Relaxed structures from a DFT study of Na on W's site in WS2 (P63/mmc)

They can include metastable forms and reference structures, such as a clean host or a free molecule. Learned potentials proposed many of the starting structures, and made any amorphous part.

A periodic cell (NaS36W17, charge -3), relaxed in r2SCAN+rVV10:
54
Lattice="9.5115 0 0 4.7557 8.2372 0 0 0 12.4942" pbc="T T T"
S 1.71 0.833 1.528
S 7.801 0.844 1.531
S 4.75 0.915 1.549
S 9.504 3.817 1.53
S 7.953 6.421 1.538
S 11.086 6.409 1.544
S 3.164 3.661 1.576
S 6.365 3.659 1.579
S 4.761 6.434 1.582
W 3.196 1.803 3.117
W 6.295 1.8 3.118
Na 9.51 1.833 3.123
W 4.76 4.58 3.118
W 7.943 4.65 3.118
W 11.083 4.62 3.118
W 6.414 7.296 3.117
W 9.507 7.318 3.117
W 12.625 7.294 3.118
S 1.714 0.83 4.706
S 7.801 0.839 4.706
S 4.751 0.912 4.687
S 3.163 3.66 4.66
S 6.365 3.657 4.655
S 9.505 3.815 4.707
S 4.763 6.434 4.655
S 7.952 6.423 4.697
S 11.087 6.407 4.691
S 3.168 1.83 7.803
S 6.341 1.828 7.803
S 9.511 1.83 7.806
S 4.755 4.577 7.807
S 7.927 4.576 7.804
S 11.094 4.575 7.802
S 6.341 7.322 7.805
S 9.511 7.323 7.806
S 12.678 7.323 7.803
W 1.592 0.918 9.369
W 4.758 0.924 9.369
W 7.929 0.918 9.369
W 3.172 3.663 9.369
W 6.347 3.663 9.369
W 9.516 3.668 9.369
W 4.76 6.414 9.369
W 7.928 6.409 9.369
W 11.104 6.407 9.37
S 3.168 1.827 10.937
S 6.341 1.826 10.936
S 9.511 1.83 10.932
S 4.756 4.575 10.931
S 7.926 4.575 10.934
S 11.096 4.574 10.935
S 6.342 7.323 10.935
S 9.512 7.321 10.933
S 12.68 7.324 10.935

A periodic cell (NaS36W17, charge -3, atomic moments summing to 1.6 μB), relaxed in r2SCAN+rVV10:
54
Lattice="9.5115 0 0 4.7557 8.2372 0 0 0 12.4942" pbc="T T T"
S 1.722 0.835 1.516
S 4.774 0.9 1.524
S 7.832 0.865 1.528
S 9.511 3.833 1.512
S 7.942 6.422 1.542
S 11.091 6.441 1.53
S 3.126 3.635 1.595
S 6.352 3.659 1.58
S 4.758 6.414 1.581
W 3.231 1.749 3.121
W 6.292 1.796 3.117
Na 9.535 1.85 3.121
W 4.74 4.565 3.119
W 7.921 4.641 3.118
W 11.056 4.669 3.117
W 6.386 7.283 3.12
W 9.519 7.331 3.119
W 12.636 7.295 3.122
S 3.125 3.638 4.642
S 1.725 0.835 4.725
S 4.778 0.898 4.714
S 7.834 0.86 4.711
S 6.353 3.659 4.654
S 9.51 3.831 4.725
S 4.758 6.413 4.66
S 7.943 6.42 4.696
S 11.091 6.436 4.708
S 3.17 1.828 7.803
S 6.341 1.826 7.803
S 9.511 1.831 7.803
S 4.755 4.576 7.804
S 7.925 4.574 7.805
S 11.094 4.575 7.803
S 6.338 7.322 7.805
S 9.51 7.323 7.805
S 12.679 7.326 7.8
W 1.59 0.918 9.367
W 4.76 0.92 9.369
W 7.931 0.92 9.368
W 3.175 3.664 9.368
W 6.344 3.66 9.368
W 9.515 3.666 9.369
W 4.756 6.412 9.368
W 7.928 6.41 9.368
W 11.102 6.411 9.367
S 3.168 1.827 10.934
S 6.343 1.825 10.937
S 9.511 1.83 10.933
S 4.756 4.575 10.932
S 7.924 4.574 10.93
S 11.095 4.576 10.932
S 6.338 7.322 10.932
S 9.512 7.32 10.932
S 12.679 7.324 10.933

A periodic cell (NaS36W17, charge -1), relaxed in r2SCAN+rVV10:
54
Lattice="9.5115 0 0 4.7557 8.2372 0 0 0 12.4942" pbc="T T T"
S 1.756 0.795 1.519
S 4.783 0.901 1.549
S 7.847 0.869 1.541
S 9.495 3.883 1.509
S 7.949 6.424 1.521
S 11.098 6.446 1.548
S 3.09 3.614 1.607
S 6.335 3.66 1.579
S 4.752 6.399 1.579
W 3.208 1.717 3.13
W 6.32 1.804 3.121
Na 9.56 1.868 3.115
W 4.717 4.551 3.124
W 7.88 4.665 3.122
W 11.018 4.667 3.122
W 6.393 7.237 3.123
W 9.516 7.327 3.125
W 12.655 7.314 3.122
S 3.09 3.618 4.643
S 1.754 0.794 4.733
S 4.791 0.9 4.702
S 7.863 0.876 4.688
S 6.338 3.66 4.665
S 9.495 3.871 4.728
S 4.752 6.4 4.668
S 7.947 6.418 4.728
S 11.101 6.442 4.698
S 3.169 1.828 7.811
S 6.34 1.829 7.811
S 9.511 1.83 7.811
S 4.752 4.574 7.812
S 7.924 4.575 7.812
S 11.094 4.576 7.81
S 6.339 7.322 7.813
S 9.51 7.323 7.812
S 12.68 7.324 7.809
W 1.59 0.919 9.372
W 4.76 0.921 9.371
W 7.931 0.92 9.371
W 3.172 3.664 9.371
W 6.344 3.664 9.371
W 9.515 3.667 9.371
W 4.758 6.411 9.37
W 7.929 6.41 9.371
W 11.102 6.41 9.37
S 3.169 1.828 10.932
S 6.34 1.828 10.932
S 9.51 1.831 10.932
S 4.752 4.574 10.929
S 7.924 4.575 10.929
S 11.095 4.577 10.931
S 6.338 7.32 10.931
S 9.512 7.321 10.929
S 12.68 7.322 10.931

A periodic cell (NaS36W17, charge -1, atomic moments summing to 1.6 μB), relaxed in r2SCAN+rVV10:
54
Lattice="9.5115 0 0 4.7557 8.2372 0 0 0 12.4942" pbc="T T T"
S 1.717 0.828 1.523
S 7.81 0.848 1.523
S 9.501 3.827 1.524
S 7.948 6.421 1.535
S 4.76 0.909 1.556
S 3.154 3.654 1.582
S 6.362 3.656 1.581
S 4.759 6.43 1.581
S 11.089 6.418 1.552
W 3.191 1.785 3.119
W 6.312 1.793 3.12
Na 9.516 1.837 3.122
W 4.754 4.575 3.119
W 7.942 4.643 3.12
W 11.066 4.622 3.12
W 6.406 7.301 3.118
W 9.51 7.321 3.119
W 12.632 7.313 3.118
S 1.719 0.825 4.715
S 7.808 0.847 4.717
S 4.759 0.907 4.682
S 3.155 3.654 4.656
S 6.361 3.656 4.658
S 9.502 3.828 4.717
S 4.76 6.43 4.656
S 7.948 6.421 4.704
S 11.09 6.418 4.686
S 3.17 1.829 7.808
S 6.34 1.828 7.808
S 9.511 1.829 7.808
S 4.754 4.575 7.809
S 7.925 4.575 7.807
S 11.095 4.575 7.807
S 6.34 7.322 7.809
S 9.51 7.322 7.81
S 12.68 7.322 7.807
W 1.59 0.919 9.369
W 4.76 0.921 9.369
W 7.931 0.919 9.368
W 3.174 3.665 9.368
W 6.346 3.664 9.368
W 9.516 3.666 9.367
W 4.76 6.412 9.368
W 7.929 6.41 9.368
W 11.103 6.41 9.367
S 3.168 1.829 10.93
S 6.341 1.828 10.929
S 9.51 1.83 10.928
S 4.754 4.575 10.927
S 7.926 4.575 10.927
S 11.095 4.576 10.928
S 6.34 7.322 10.928
S 9.511 7.321 10.927
S 12.68 7.322 10.928

A periodic cell (NaS36W17, charge +1), relaxed in r2SCAN+rVV10:
54
Lattice="9.5115 0 0 4.7557 8.2372 0 0 0 12.4942" pbc="T T T"
S 1.737 0.825 1.512
S 7.84 0.853 1.521
S 9.503 3.842 1.519
S 7.959 6.428 1.524
S 11.095 6.422 1.55
S 4.789 0.912 1.561
S 3.145 3.643 1.596
S 6.373 3.653 1.593
S 4.773 6.424 1.578
W 3.203 1.759 3.12
W 6.33 1.786 3.147
Na 9.543 1.852 3.116
W 4.76 4.574 3.124
W 11.054 4.643 3.127
W 7.941 4.669 3.127
W 6.425 7.286 3.12
W 9.525 7.331 3.124
W 12.64 7.328 3.1
S 1.724 0.823 4.724
S 4.766 0.909 4.696
S 7.837 0.87 4.722
S 3.141 3.649 4.651
S 6.37 3.665 4.669
S 9.512 3.843 4.732
S 4.764 6.433 4.654
S 7.957 6.429 4.724
S 11.11 6.439 4.69
S 3.184 1.835 7.815
S 6.352 1.833 7.814
S 9.524 1.836 7.811
S 4.767 4.581 7.813
S 7.939 4.582 7.812
S 11.107 4.581 7.811
S 6.352 7.327 7.814
S 9.521 7.329 7.815
S 12.696 7.33 7.812
W 1.602 0.926 9.371
W 4.773 0.927 9.373
W 7.944 0.927 9.37
W 3.186 3.672 9.37
W 6.359 3.671 9.368
W 9.528 3.673 9.369
W 4.772 6.419 9.372
W 7.941 6.417 9.37
W 11.115 6.418 9.368
S 3.179 1.837 10.929
S 6.356 1.838 10.928
S 9.523 1.839 10.929
S 4.766 4.583 10.926
S 7.936 4.584 10.926
S 11.108 4.585 10.925
S 6.353 7.33 10.927
S 9.523 7.326 10.925
S 12.691 7.33 10.926

A periodic cell (NaS36W17, charge -2, atomic moments summing to 0.8 μB), relaxed in r2SCAN+rVV10:
54
Lattice="9.5115 0 0 4.7557 8.2372 0 0 0 12.4942" pbc="T T T"
S 1.732 0.819 1.521
S 4.77 0.907 1.544
S 7.826 0.859 1.538
S 9.503 3.846 1.522
S 7.949 6.422 1.533
S 11.092 6.431 1.543
S 3.129 3.639 1.591
S 6.354 3.659 1.58
S 4.757 6.418 1.579
W 3.208 1.758 3.119
W 6.307 1.8 3.119
Na 9.536 1.85 3.121
W 4.741 4.567 3.119
W 11.051 4.65 3.119
W 7.917 4.652 3.121
W 6.398 7.274 3.118
W 9.513 7.325 3.119
W 12.641 7.305 3.119
S 3.129 3.64 4.647
S 1.735 0.818 4.716
S 4.771 0.905 4.695
S 7.827 0.855 4.701
S 6.353 3.658 4.658
S 9.502 3.846 4.718
S 4.758 6.418 4.659
S 7.948 6.423 4.705
S 11.093 6.429 4.695
S 3.169 1.829 7.806
S 6.34 1.828 7.806
S 9.511 1.83 7.806
S 4.753 4.575 7.808
S 7.925 4.575 7.806
S 11.094 4.575 7.805
S 6.339 7.322 7.807
S 9.51 7.323 7.808
S 12.679 7.323 7.805
W 1.59 0.918 9.368
W 4.759 0.921 9.369
W 7.93 0.919 9.368
W 3.173 3.663 9.368
W 6.346 3.663 9.369
W 9.515 3.666 9.368
W 4.759 6.412 9.368
W 7.928 6.41 9.368
W 11.103 6.409 9.368
S 3.168 1.828 10.932
S 6.341 1.827 10.932
S 9.51 1.83 10.93
S 4.754 4.574 10.928
S 7.925 4.575 10.929
S 11.095 4.575 10.93
S 6.34 7.322 10.931
S 9.512 7.32 10.929
S 12.68 7.322 10.931

A periodic cell (NaS36W17, charge -2, atomic moments summing to 2.4 μB), relaxed in r2SCAN+rVV10:
54
Lattice="9.5115 0 0 4.7557 8.2372 0 0 0 12.4942" pbc="T T T"
S 1.707 0.839 1.512
S 4.765 0.904 1.544
S 7.824 0.857 1.513
S 9.506 3.814 1.511
S 7.942 6.421 1.544
S 11.09 6.426 1.544
S 3.15 3.651 1.584
S 6.357 3.657 1.582
S 4.759 6.424 1.584
W 3.206 1.781 3.12
W 6.303 1.793 3.119
Na 9.519 1.839 3.121
W 4.748 4.571 3.119
W 7.941 4.632 3.119
W 11.07 4.633 3.119
W 6.395 7.307 3.12
W 9.515 7.326 3.119
W 12.631 7.308 3.12
S 1.708 0.838 4.728
S 4.766 0.903 4.694
S 7.823 0.855 4.727
S 3.15 3.651 4.654
S 6.358 3.657 4.655
S 9.506 3.813 4.728
S 4.758 6.423 4.656
S 7.943 6.419 4.695
S 11.09 6.425 4.694
S 3.17 1.829 7.806
S 6.341 1.828 7.805
S 9.511 1.83 7.805
S 4.754 4.576 7.806
S 7.925 4.575 7.806
S 11.095 4.575 7.805
S 6.338 7.322 7.807
S 9.509 7.322 7.808
S 12.681 7.324 7.804
W 1.59 0.919 9.368
W 4.761 0.921 9.369
W 7.931 0.92 9.368
W 3.175 3.664 9.368
W 6.345 3.663 9.367
W 9.516 3.665 9.368
W 4.759 6.411 9.368
W 7.928 6.41 9.368
W 11.103 6.411 9.367
S 3.168 1.829 10.931
S 6.342 1.828 10.932
S 9.511 1.83 10.931
S 4.755 4.575 10.929
S 7.925 4.574 10.928
S 11.095 4.576 10.929
S 6.339 7.322 10.93
S 9.511 7.32 10.928
S 12.68 7.323 10.93

A periodic cell (NaS36W17, atomic moments summing to 0.8 μB), relaxed in r2SCAN+rVV10:
54
Lattice="9.5115 0 0 4.7557 8.2372 0 0 0 12.4942" pbc="T T T"
S 1.737 0.803 1.517
S 7.833 0.859 1.53
S 9.493 3.858 1.515
S 7.948 6.422 1.52
S 4.774 0.904 1.561
S 3.117 3.629 1.597
S 6.347 3.658 1.582
S 4.758 6.409 1.579
S 11.094 6.433 1.556
W 3.191 1.745 3.127
W 6.325 1.797 3.127
Na 9.541 1.853 3.117
W 4.732 4.559 3.124
W 11.034 4.64 3.123
W 7.904 4.662 3.125
W 6.402 7.258 3.12
W 9.511 7.323 3.125
W 12.647 7.32 3.12
S 1.734 0.804 4.73
S 4.776 0.903 4.691
S 7.84 0.863 4.712
S 3.116 3.633 4.652
S 6.348 3.66 4.668
S 9.493 3.853 4.729
S 4.757 6.41 4.665
S 7.946 6.421 4.728
S 11.097 6.433 4.69
S 3.17 1.828 7.812
S 6.34 1.828 7.812
S 9.511 1.829 7.811
S 4.753 4.574 7.813
S 7.925 4.575 7.812
S 11.094 4.575 7.81
S 6.34 7.321 7.813
S 9.51 7.322 7.814
S 12.681 7.323 7.811
W 1.59 0.92 9.371
W 4.76 0.921 9.372
W 7.932 0.921 9.37
W 3.174 3.665 9.37
W 6.345 3.665 9.37
W 9.516 3.667 9.37
W 4.76 6.412 9.37
W 7.929 6.411 9.37
W 11.102 6.411 9.369
S 3.168 1.829 10.93
S 6.341 1.83 10.929
S 9.51 1.831 10.929
S 4.753 4.575 10.927
S 7.924 4.576 10.927
S 11.095 4.577 10.928
S 6.339 7.322 10.929
S 9.511 7.32 10.927
S 12.679 7.322 10.928

A periodic cell (NaS36W17, charge -4, atomic moments summing to 0.8 μB), relaxed in r2SCAN+rVV10:
54
Lattice="9.5115 0 0 4.7557 8.2372 0 0 0 12.4942" pbc="T T T"
S 1.696 0.84 1.533
S 4.751 0.909 1.539
S 7.808 0.851 1.531
S 9.501 3.807 1.529
S 7.942 6.42 1.544
S 11.083 6.417 1.541
S 3.153 3.655 1.581
S 6.353 3.657 1.58
S 4.755 6.429 1.589
W 3.205 1.791 3.121
W 6.282 1.798 3.12
Na 9.504 1.831 3.135
W 4.749 4.575 3.122
W 7.933 4.642 3.118
W 11.075 4.631 3.12
W 6.4 7.295 3.124
W 9.505 7.321 3.121
W 12.619 7.289 3.126
S 1.707 0.835 4.719
S 7.801 0.841 4.723
S 4.752 0.906 4.702
S 3.151 3.655 4.66
S 6.356 3.657 4.656
S 9.501 3.808 4.715
S 4.756 6.425 4.662
S 7.943 6.419 4.697
S 11.08 6.41 4.702
S 3.172 1.83 7.799
S 6.341 1.824 7.794
S 9.513 1.832 7.8
S 4.76 4.58 7.797
S 7.924 4.576 7.802
S 11.095 4.577 7.8
S 6.335 7.32 7.801
S 9.513 7.324 7.797
S 12.678 7.329 7.792
W 1.592 0.917 9.365
W 4.762 0.918 9.366
W 7.93 0.92 9.366
W 3.179 3.667 9.366
W 6.343 3.654 9.365
W 9.516 3.666 9.367
W 4.752 6.413 9.366
W 7.93 6.415 9.367
W 11.102 6.413 9.366
S 3.171 1.829 10.934
S 6.343 1.823 10.94
S 9.514 1.83 10.932
S 4.762 4.577 10.935
S 7.921 4.574 10.928
S 11.096 4.578 10.931
S 6.336 7.323 10.933
S 9.514 7.323 10.935
S 12.678 7.328 10.936

A periodic cell (NaS76W37, charge -3), relaxed in r2SCAN+rVV10:
114
Lattice="-11.0967 -8.2372 0 -12.6819 5.4914 0 -6.341 0 -12.4942" pbc="T T T"
S -15.694 -7.405 -10.95
S -23.732 -4.587 -10.94
S -20.556 -4.598 -10.907
S -14.305 -4.601 -10.909
S -17.436 -4.385 -10.946
S -25.291 -1.858 -10.939
S -12.715 -1.856 -10.94
S -9.576 -1.874 -10.943
S -22.159 -1.837 -10.936
S -15.85 -1.756 -10.943
S -19.03 -1.745 -10.941
S -8.083 0.821 -10.945
S -23.8 0.894 -10.936
S -14.265 0.919 -10.944
S -11.158 0.883 -10.939
S -20.616 0.951 -10.936
S -17.444 0.963 -10.939
S -15.79 3.63 -10.939
S -19.021 3.713 -10.909
W -14.192 -6.463 -9.373
Na -17.435 -6.403 -9.37
W -25.307 -3.684 -9.374
W -22.152 -3.672 -9.374
W -12.707 -3.682 -9.373
W -18.999 -3.557 -9.373
W -15.862 -3.562 -9.373
W -8.017 -0.953 -9.373
W -23.742 -0.934 -9.374
W -20.606 -0.871 -9.374
W -17.438 -0.852 -9.373
W -14.269 -0.893 -9.374
W -11.145 -0.948 -9.373
W -22.229 1.817 -9.374
W -15.83 1.827 -9.374
W -12.695 1.823 -9.373
W -9.578 1.767 -9.373
W -19.027 1.872 -9.374
W -17.348 4.552 -9.374
S -15.692 -7.406 -7.797
S -20.556 -4.597 -7.839
S -14.304 -4.601 -7.837
S -11.117 -4.598 -7.811
S -17.435 -4.384 -7.8
S -25.291 -1.858 -7.808
S -12.715 -1.856 -7.807
S -9.575 -1.874 -7.804
S -22.159 -1.836 -7.811
S -15.85 -1.756 -7.804
S -19.03 -1.745 -7.806
S -8.083 0.821 -7.8
S -14.265 0.919 -7.804
S -11.158 0.883 -7.807
S -20.616 0.951 -7.811
S -17.444 0.964 -7.808
S -15.789 3.63 -7.809
S -19.02 3.713 -7.839
S -12.635 3.651 -7.807
S -17.437 -6.406 -4.697
S -14.264 -6.407 -4.69
S -11.096 -6.406 -4.679
S -22.192 -3.658 -4.685
S -19.024 -3.659 -4.691
S -15.85 -3.661 -4.691
S -12.68 -3.663 -4.684
S -9.513 -3.663 -4.683
S -20.61 -0.915 -4.684
S -17.438 -0.916 -4.689
S -14.265 -0.915 -4.686
S -11.096 -0.916 -4.687
S -7.927 -0.916 -4.692
S -4.754 -0.915 -4.692
S -19.024 1.832 -4.687
S -15.852 1.831 -4.687
S -12.681 1.833 -4.686
S -9.513 1.832 -4.692
S -14.267 4.579 -4.686
W -12.683 -7.321 -3.119
W -20.608 -4.575 -3.125
W -17.437 -4.575 -3.131
W -14.266 -4.577 -3.124
W -11.097 -4.576 -3.117
W -7.926 -4.577 -3.123
W -22.192 -1.83 -3.117
W -19.024 -1.83 -3.125
W -15.852 -1.832 -3.126
W -12.681 -1.832 -3.123
W -9.51 -1.83 -3.125
W -6.34 -1.829 -3.126
W -17.438 0.916 -3.126
W -14.267 0.916 -3.124
W -11.096 0.916 -3.125
W -7.926 0.915 -3.133
W -4.754 0.916 -3.131
W -15.852 3.662 -3.125
W -12.681 3.663 -3.124
S -14.27 -6.407 -1.56
S -11.097 -6.407 -1.552
S -22.191 -3.661 -1.557
S -19.021 -3.661 -1.564
S -15.852 -3.662 -1.564
S -12.683 -3.66 -1.557
S -9.51 -3.659 -1.557
S -6.34 -3.66 -1.563
S -20.606 -0.915 -1.556
S -17.436 -0.915 -1.564
S -14.268 -0.915 -1.563
S -11.095 -0.915 -1.562
S -7.925 -0.913 -1.566
S -4.755 -0.913 -1.564
S -15.852 1.831 -1.564
S -12.681 1.833 -1.562
S -9.508 1.83 -1.566
S -6.341 1.831 -1.57
S -14.267 4.576 -1.558

A periodic cell (NaS76W37, charge -1, atomic moments summing to 1.7 μB), relaxed in r2SCAN+rVV10:
114
Lattice="-11.0967 -8.2372 0 -12.6819 5.4914 0 -6.341 0 -12.4942" pbc="T T T"
S -15.691 -7.41 -10.961
S -17.44 -4.383 -10.957
S -8.087 0.822 -10.954
S -23.735 -4.585 -10.94
S -20.557 -4.601 -10.903
S -14.314 -4.603 -10.904
S -25.291 -1.861 -10.94
S -12.715 -1.858 -10.94
S -9.577 -1.877 -10.939
S -22.163 -1.837 -10.936
S -15.852 -1.752 -10.941
S -19.034 -1.744 -10.94
S -23.803 0.894 -10.935
S -20.617 0.949 -10.936
S -14.268 0.92 -10.941
S -11.163 0.883 -10.939
S -17.449 0.963 -10.941
S -15.791 3.626 -10.938
S -19.026 3.717 -10.905
W -14.193 -6.479 -9.372
Na -17.435 -6.403 -9.367
W -25.309 -3.684 -9.372
W -22.156 -3.669 -9.372
W -12.71 -3.683 -9.372
W -18.993 -3.552 -9.371
W -15.879 -3.555 -9.371
W -23.745 -0.93 -9.372
W -20.612 -0.873 -9.372
W -17.444 -0.85 -9.372
W -14.266 -0.894 -9.372
W -11.147 -0.947 -9.372
W -8.029 -0.945 -9.371
W -22.226 1.811 -9.372
W -15.84 1.824 -9.372
W -12.698 1.829 -9.372
W -9.583 1.756 -9.371
W -19.031 1.869 -9.372
W -17.341 4.556 -9.371
S -15.688 -7.412 -7.78
S -20.557 -4.6 -7.839
S -14.313 -4.603 -7.839
S -11.121 -4.597 -7.809
S -17.44 -4.381 -7.783
S -25.29 -1.861 -7.804
S -12.715 -1.858 -7.804
S -9.577 -1.877 -7.804
S -22.163 -1.836 -7.807
S -15.851 -1.752 -7.802
S -19.034 -1.743 -7.804
S -8.088 0.821 -7.787
S -20.617 0.949 -7.808
S -14.268 0.92 -7.803
S -11.164 0.882 -7.804
S -17.449 0.963 -7.803
S -15.79 3.626 -7.805
S -19.026 3.717 -7.838
S -12.638 3.652 -7.804
S -17.437 -6.406 -4.693
S -14.264 -6.406 -4.686
S -11.096 -6.406 -4.68
S -22.192 -3.659 -4.684
S -19.024 -3.66 -4.687
S -15.85 -3.66 -4.687
S -12.681 -3.662 -4.684
S -9.513 -3.662 -4.683
S -20.609 -0.915 -4.684
S -17.437 -0.915 -4.686
S -14.266 -0.915 -4.684
S -11.096 -0.915 -4.685
S -7.926 -0.916 -4.688
S -4.755 -0.916 -4.687
S -19.023 1.832 -4.686
S -15.852 1.831 -4.685
S -12.682 1.832 -4.684
S -9.513 1.832 -4.688
S -14.267 4.578 -4.684
W -12.682 -7.321 -3.119
W -20.608 -4.575 -3.124
W -17.437 -4.575 -3.129
W -14.267 -4.577 -3.124
W -11.097 -4.576 -3.119
W -7.926 -4.576 -3.124
W -22.192 -1.83 -3.119
W -19.023 -1.83 -3.125
W -15.851 -1.831 -3.124
W -12.681 -1.831 -3.124
W -9.51 -1.83 -3.124
W -6.34 -1.83 -3.124
W -17.438 0.916 -3.125
W -14.267 0.916 -3.124
W -11.096 0.917 -3.124
W -7.926 0.916 -3.13
W -4.755 0.916 -3.129
W -15.852 3.662 -3.124
W -12.681 3.663 -3.124
S -14.269 -6.406 -1.562
S -11.096 -6.406 -1.555
S -22.192 -3.661 -1.56
S -19.021 -3.661 -1.564
S -15.852 -3.662 -1.564
S -12.683 -3.66 -1.56
S -9.509 -3.66 -1.561
S -6.341 -3.661 -1.563
S -20.606 -0.914 -1.561
S -17.437 -0.915 -1.564
S -14.267 -0.915 -1.563
S -11.096 -0.915 -1.563
S -7.925 -0.913 -1.565
S -4.755 -0.913 -1.564
S -15.852 1.831 -1.564
S -12.681 1.833 -1.563
S -9.509 1.831 -1.565
S -6.341 1.831 -1.568
S -14.267 4.575 -1.561

A periodic cell (NaS76W37, charge -2, atomic moments summing to 0.8 μB), relaxed in r2SCAN+rVV10:
114
Lattice="-11.0967 -8.2372 0 -12.6819 5.4914 0 -6.341 0 -12.4942" pbc="T T T"
S -15.677 -7.417 -10.964
S -17.433 -4.381 -10.953
S -23.737 -4.593 -10.94
S -20.571 -4.593 -10.914
S -14.328 -4.612 -10.894
S -25.284 -1.868 -10.943
S -12.715 -1.861 -10.938
S -9.574 -1.876 -10.939
S -22.164 -1.837 -10.934
S -19.032 -1.756 -10.933
S -15.851 -1.744 -10.946
S -8.065 0.827 -10.941
S -23.808 0.895 -10.934
S -20.621 0.944 -10.935
S -14.265 0.919 -10.941
S -11.151 0.884 -10.935
S -17.45 0.96 -10.938
S -15.796 3.625 -10.937
S -19.026 3.707 -10.91
W -14.185 -6.501 -9.372
Na -17.418 -6.401 -9.369
W -25.308 -3.688 -9.372
W -22.161 -3.673 -9.372
W -12.715 -3.686 -9.372
W -19.02 -3.575 -9.371
W -15.896 -3.538 -9.371
W -23.745 -0.93 -9.372
W -20.609 -0.875 -9.372
W -17.439 -0.853 -9.372
W -14.266 -0.894 -9.372
W -11.144 -0.95 -9.371
W -8.019 -0.942 -9.372
W -22.231 1.812 -9.372
W -15.836 1.823 -9.372
W -12.694 1.822 -9.372
W -9.566 1.779 -9.371
W -19.035 1.868 -9.372
W -17.357 4.538 -9.372
S -15.675 -7.418 -7.779
S -20.571 -4.592 -7.829
S -14.328 -4.613 -7.848
S -11.125 -4.597 -7.809
S -17.432 -4.38 -7.788
S -25.283 -1.868 -7.801
S -12.715 -1.861 -7.805
S -9.574 -1.876 -7.804
S -22.164 -1.837 -7.81
S -19.033 -1.755 -7.811
S -15.851 -1.743 -7.797
S -8.065 0.827 -7.801
S -20.621 0.945 -7.809
S -14.265 0.919 -7.803
S -11.151 0.884 -7.808
S -17.45 0.961 -7.806
S -15.795 3.625 -7.808
S -12.64 3.645 -7.804
S -19.025 3.707 -7.835
S -17.436 -6.406 -4.695
S -14.264 -6.406 -4.687
S -11.096 -6.406 -4.679
S -22.192 -3.659 -4.684
S -19.024 -3.66 -4.689
S -15.85 -3.66 -4.689
S -12.681 -3.662 -4.684
S -9.513 -3.662 -4.683
S -20.609 -0.915 -4.684
S -17.437 -0.915 -4.687
S -14.265 -0.915 -4.685
S -11.096 -0.915 -4.686
S -7.926 -0.916 -4.689
S -4.755 -0.916 -4.688
S -19.023 1.832 -4.686
S -15.852 1.832 -4.685
S -12.682 1.832 -4.685
S -9.512 1.832 -4.69
S -14.267 4.579 -4.684
W -12.682 -7.321 -3.119
W -20.608 -4.575 -3.125
W -17.437 -4.575 -3.13
W -14.267 -4.577 -3.124
W -11.097 -4.576 -3.118
W -7.926 -4.576 -3.124
W -22.192 -1.83 -3.118
W -19.023 -1.83 -3.125
W -15.851 -1.831 -3.125
W -12.681 -1.831 -3.123
W -9.51 -1.83 -3.124
W -6.34 -1.829 -3.124
W -17.438 0.916 -3.125
W -14.267 0.916 -3.124
W -11.096 0.917 -3.124
W -7.925 0.916 -3.131
W -4.754 0.916 -3.129
W -15.852 3.662 -3.124
W -12.681 3.663 -3.124
S -14.269 -6.407 -1.56
S -11.096 -6.406 -1.553
S -22.192 -3.662 -1.559
S -19.021 -3.661 -1.564
S -15.852 -3.662 -1.564
S -12.683 -3.66 -1.559
S -9.509 -3.659 -1.559
S -6.341 -3.661 -1.562
S -20.605 -0.915 -1.559
S -17.436 -0.915 -1.564
S -14.267 -0.915 -1.563
S -11.096 -0.915 -1.562
S -7.925 -0.912 -1.565
S -4.755 -0.913 -1.563
S -15.852 1.831 -1.563
S -12.681 1.833 -1.562
S -9.509 1.831 -1.565
S -6.34 1.832 -1.569
S -14.267 4.576 -1.559
